Relaxed structures: In4AsPO10

One point defect at a time was put into In4AsPO10: O vacancy (site 5 of 10); O vacancy (site 6 of 10); In vacancy (site 4 of 4). The perfect cell has 32 atoms. Its lattice was held, and the atoms relaxed.

A neutral O vacancy (site 5 of 10) in In4AsPO10 (P1), 32-atom cell, relaxed in PBE:
31
Lattice="3.0695 -2.364 6.221 -2.9407 4.1226 6.208 -4.7207 -6.4959 0.0018" pbc="T T T"
O -0.145 -0.896 1.29
As -0.133 0.494 2.416
O -2.975 -2.304 2.497
O -1.854 0.58 2.684
O -0.709 -3.024 3.472
P -2.162 -2.628 3.79
O 0.615 -0.138 3.898
O -2.904 -3.824 4.509
In -2.175 -5.893 4.628
In -2.75 0.726 4.552
O -2.152 -1.439 4.813
In -5.32 -0.957 5.964
O -1.205 1.099 6.004
O -0.583 -5.607 6.11
In -0.139 -0.947 6.077
In -4.439 -3.83 6.323
In 0.939 -3.756 6.367
O -3.949 0.761 6.398
O -3.342 -5.859 6.487
O -2.503 -3.422 7.554
In -1.779 -5.491 7.92
O -1.632 -0.839 7.921
In -2.431 1.201 7.889
O -5.18 -4.569 8.63
As -2.491 -2.116 8.68
O -4.096 -1.633 8.941
O -2.999 -5.486 9.691
P -4.45 -4.997 9.939
O -1.645 -2.547 10.108
O -0.56 0.356 10.609
O -4.359 -3.818 10.959

A neutral O vacancy (site 6 of 10) in In4AsPO10 (P1), 32-atom cell, relaxed in PBE:
31
Lattice="3.0695 -2.364 6.221 -2.9407 4.1226 6.208 -4.7207 -6.4959 0.0018" pbc="T T T"
O -0.12 -1.045 1.264
O -4.028 -5.002 1.697
O -2.918 -2.394 2.537
As -0.147 0.192 2.458
O -1.773 0.612 2.7
O -0.56 -2.903 3.49
P -2.096 -2.776 3.814
O -4.013 -6.602 3.909
In -2.233 -5.351 4.54
In -2.789 0.573 4.58
O -2.172 -1.599 4.871
O -0.599 -5.353 5.969
In -5.582 -0.921 6.01
O -1.259 0.961 6.02
In -0.02 -0.927 6.093
In 0.943 -3.77 6.196
O -3.36 -5.674 6.407
O -4.029 0.648 6.397
In -4.656 -3.782 6.54
O -2.494 -3.367 7.535
In -1.768 -5.374 7.865
In -2.483 0.996 7.864
O -1.472 -0.889 8.046
O -5.24 -4.6 8.667
As -2.448 -2.132 8.716
O -4.031 -1.566 8.909
O -2.996 -5.445 9.637
P -4.43 -4.967 9.963
O -1.65 -2.641 10.145
O -0.466 0.334 10.672
O -4.365 -3.748 10.934

A neutral In vacancy (site 4 of 4) in In4AsPO10 (P1), 32-atom cell, spin-polarized, relaxed in PBE:
31
Lattice="3.0695 -2.364 6.221 -2.9407 4.1226 6.208 -4.7207 -6.4959 0.0018" pbc="T T T"
O -0.08 -1.02 1.382
O -3.95 -4.949 1.681
O -2.803 -2.022 2.429
As -0.091 0.306 2.524
O -1.759 0.686 2.661
O -0.636 -2.991 3.465
P -2.084 -2.555 3.715
O -4.135 -6.454 4.062
O -3.068 -3.635 4.207
In -2.82 0.618 4.527
O -2.017 -1.424 4.827
In -3.938 -4.613 5.724
O -1.193 1.081 5.991
In -0.157 -0.98 6.096
O -0.701 -4.945 6.156
O -4.009 0.579 6.377
In 1.094 -3.885 6.522
O -3.3 -6.228 6.767
O -2.675 -3.479 7.432
O -1.555 -0.978 7.866
In -2.286 1.06 7.92
In -1.769 -5.344 8.051
As -2.694 -2.141 8.546
O -4.185 -1.523 8.776
O -0.497 1.846 8.86
O -2.958 -5.464 9.848
O -1.796 -2.58 10.02
P -4.426 -5.018 10.128
O -0.494 0.285 10.826
O -4.393 -3.878 11.179
In -2.88 -2.697 11.96
